Relaxed structures: Hf2ZrTiN4

In Hf2ZrTiN4, one N atom in 16 (next to 4 Hf and 2 Ti) was replaced by C, O or Cl. All runs used one cell of 32 atoms, in which the atoms and the lattice relaxed.

C substituting for N (next to 4 Hf and 2 Ti) in Hf2ZrTiN4 (Pmmm), 1 in 16, relaxed in PBEsol (VASP):
{"group": "Fmmm", "cell": {"a": 8.915, "b": 12.596, "c": 12.597}, "sites": [["C", "4b", 0, 0, 0.5], ["Hf", "16m", 0, 0.1247, 0.1221], ["Hf", "16m", 0, 0.1252, 0.3773], ["N", "4a", 0, 0, 0], ["N", "8c", 0, 0.25, 0.25], ["N", "8h", 0, 0.2495, 0], ["N", "8i", 0, 0, 0.2492], ["N", "32p", 0.2494, 0.1251, 0.1196], ["Ti", "8e", 0.25, 0.25, 0], ["Ti", "8g", 0.2409, 0, 0.5], ["Zr", "8d", 0.25, 0, 0.25], ["Zr", "8f", 0.25, 0.25, 0.25]]}

O substituting for N (next to 4 Hf and 2 Ti) in Hf2ZrTiN4 (Pmmm), 1 in 16, relaxed in PBEsol (VASP):
{"group": "Fmmm", "cell": {"a": 8.939, "b": 12.553, "c": 12.563}, "sites": [["Hf", "16m", 0, 0.1231, 0.3745], ["Hf", "16m", 0, 0.1258, 0.1288], ["N", "4b", 0, 0, 0.5], ["N", "8c", 0, 0.25, 0.25], ["N", "8h", 0, 0.2486, 0], ["N", "8i", 0, 0, 0.2495], ["N", "32p", 0.2486, 0.1183, 0.1238], ["O", "4a", 0, 0, 0], ["Ti", "8d", 0.25, 0, 0.25], ["Ti", "8g", 0.2302, 0, 0.5], ["Zr", "8e", 0.25, 0.25, 0], ["Zr", "8f", 0.25, 0.25, 0.25]]}

Cl substituting for N (next to 4 Hf and 2 Ti) in Hf2ZrTiN4 (Pmmm), 1 in 16, relaxed in PBEsol (VASP):
{"group": "Fmmm", "cell": {"a": 8.969, "b": 12.704, "c": 12.758}, "sites": [["Cl", "4a", 0, 0, 0], ["Hf", "16m", 0, 0.1226, 0.3751], ["Hf", "16m", 0, 0.1337, 0.138], ["N", "4b", 0, 0, 0.5], ["N", "8c", 0, 0.25, 0.25], ["N", "8h", 0, 0.2486, 0], ["N", "8i", 0, 0, 0.2505], ["N", "32p", 0.2481, 0.1186, 0.1234], ["Ti", "8d", 0.25, 0, 0.25], ["Ti", "8g", 0.2202, 0, 0.5], ["Zr", "8e", 0.25, 0.25, 0], ["Zr", "8f", 0.25, 0.25, 0.25]]}
